Relaxed structures: In2Ga2SSe3

In In2Ga2SSe3, a fraction x of the Se atoms was replaced by Te. Every composition used one cell of 8 atoms with 3 of these sites, and the atoms and the lattice relaxed.

In2Ga2STeSe2 (Pm), relaxed in r2SCAN+D3(BJ):
{"group": "Pm", "cell": {"a": 6.773, "b": 3.893, "c": 8.769, "beta": 104.72}, "sites": [["Ga", "1a", 0.0078, 0, 0.9986], ["Ga", "1b", 0.6081, 0.5, 0.3399], ["In", "1a", 0.1056, 0, 0.3073], ["In", "1b", 0.5038, 0.5, 0.0321], ["S", "1b", 0.1256, 0.5, 0.8917], ["Se", "1a", 0.8151, 0, 0.4637], ["Se", "1b", 0.3275, 0.5, 0.4689], ["Te", "1a", 0.622, 0, 0.844]]}

In2Ga2STeSe2 (Pm), relaxed in rVV10:
{"group": "Pm", "cell": {"a": 6.93, "b": 3.982, "c": 8.699, "beta": 105.09}, "sites": [["Ga", "1a", 0.007, 0, 0.9934], ["Ga", "1b", 0.6092, 0.5, 0.3448], ["In", "1a", 0.1071, 0, 0.3111], ["In", "1b", 0.5014, 0.5, 0.0279], ["S", "1b", 0.1237, 0.5, 0.8829], ["Se", "1a", 0.8184, 0, 0.4723], ["Se", "1b", 0.3289, 0.5, 0.4777], ["Te", "1a", 0.6197, 0, 0.8361]]}

In2Ga2STeSe2 (Pm), relaxed in HSE06+D3(BJ):
{"group": "Pm", "cell": {"a": 6.71, "b": 3.854, "c": 8.485, "beta": 104.96}, "sites": [["Ga", "1a", 0.0077, 0, 0.9918], ["Ga", "1b", 0.6093, 0.5, 0.3467], ["In", "1a", 0.1072, 0, 0.3097], ["In", "1b", 0.5013, 0.5, 0.0298], ["S", "1b", 0.1235, 0.5, 0.8797], ["Se", "1a", 0.8201, 0, 0.4732], ["Se", "1b", 0.3275, 0.5, 0.479], ["Te", "1a", 0.6187, 0, 0.8363]]}

In2Ga2STe2Se (Pm), relaxed in rVV10:
{"group": "Pm", "cell": {"a": 7.047, "b": 4.087, "c": 8.888, "beta": 107.87}, "sites": [["Ga", "1a", 0.9988, 0, 0.9929], ["Ga", "1b", 0.6121, 0.5, 0.3389], ["In", "1a", 0.1196, 0, 0.3077], ["In", "1b", 0.4903, 0.5, 0.024], ["S", "1b", 0.1062, 0.5, 0.8853], ["Se", "1b", 0.3425, 0.5, 0.4672], ["Te", "1a", 0.6025, 0, 0.8405], ["Te", "1a", 0.8432, 0, 0.4897]]}

In2Ga2STe2Se (Pm), relaxed in HSE06+D3(BJ):
{"group": "Pm", "cell": {"a": 6.821, "b": 3.951, "c": 8.644, "beta": 107.27}, "sites": [["Ga", "1a", 0.001, 0, 0.9914], ["Ga", "1b", 0.6096, 0.5, 0.3404], ["In", "1a", 0.1187, 0, 0.3061], ["In", "1b", 0.4919, 0.5, 0.0257], ["S", "1b", 0.1088, 0.5, 0.8823], ["Se", "1b", 0.3382, 0.5, 0.4694], ["Te", "1a", 0.6052, 0, 0.8405], ["Te", "1a", 0.842, 0, 0.4903]]}

In2Ga2STe3 (Pm), relaxed in rVV10:
{"group": "Pm", "cell": {"a": 7.223, "b": 4.152, "c": 8.845, "beta": 105.13}, "sites": [["Ga", "1a", 0.0125, 0, 0.9898], ["Ga", "1b", 0.602, 0.5, 0.3354], ["In", "1a", 0.1076, 0, 0.3012], ["In", "1b", 0.4935, 0.5, 0.023], ["S", "1b", 0.1245, 0.5, 0.8843], ["Te", "1a", 0.628, 0, 0.8496], ["Te", "1a", 0.8211, 0, 0.4748], ["Te", "1b", 0.3261, 0.5, 0.4881]]}

In2Ga2STe3 (Pm), relaxed in HSE06+D3(BJ):
{"group": "Pm", "cell": {"a": 6.98, "b": 4.005, "c": 8.621, "beta": 104.99}, "sites": [["Ga", "1a", 0.0124, 0, 0.9884], ["Ga", "1b", 0.6015, 0.5, 0.3369], ["In", "1a", 0.1082, 0, 0.2993], ["In", "1b", 0.4936, 0.5, 0.0247], ["S", "1b", 0.1238, 0.5, 0.881], ["Te", "1a", 0.6273, 0, 0.8488], ["Te", "1a", 0.8234, 0, 0.4764], ["Te", "1b", 0.3251, 0.5, 0.4906]]}
